AuBiTe (C2/c)

AuBiTe was modelled from AuSbTe (C2/c) by replacing Sb by Bi.

The geometry is from HSE06 (our DFT code, 420 eV cutoff) under symmetry constraints. Single-point runs followed with r2SCAN+SOC (our DFT code). Values from r2SCAN (our DFT code) and the machine-learned potential PET-OMAD-S follow a separate relaxation.

Computing times, on virtual CPUs of a shared AMD EPYC server
Method | k-points | One run
HSE06 (our DFT code) | 8×8×3 | 67 s on 16 CPUs
r2SCAN (our DFT code) | 8×8×3 | 1.9 min on 2 CPUs
rMS-RPBEl (VASP) | 8×8×3 | not given
r2SCAN+SOC (our DFT code) | 8×8×3 | 1.9 min on 8 CPUs
HISS (our DFT code) | 4×4×2 | 74 s on 4 CPUs
PET-OMAD-S | n/a | under 1 s on 1 CPU
One run is the wall time to compute the 12-atom cell from scratch, at fixed geometry with those k-points, plus any analysis of its bands, orbitals and charges, which differs between methods. Semilocal runs correct the energies, forces and stresses of HISS (our DFT code) for a coarse k-mesh, and a single run's time leaves them out.

Monoclinic, C2/c (No. 15), with a = 12.165 Å, b = 4.740 Å, c = 12.758 Å, β = 105.7°
Bi 8f (0.4719, 0.283, 0.0921)
Te 8f (0.2011, 0.136, 0.3528)
Au 8f (0.1365, 0.216, 0.1320)

Property | HSE06 | r2SCAN | r2SCAN+SOC | PET-OMAD-S
Band gap (eV) | 0.47 | 0.21 | 0.20 | n/a
Formation energy (eV/atom) | −0.141 | −0.137 | n/a | −0.105
Volume per atom (Å³) | 29.50 | 29.56 | n/a | 27.09
Bulk modulus (GPa) | n/a | n/a | n/a | 38

At 0 K, PET-OMAD-S finds no imaginary vibration in a supercell of 48 atoms.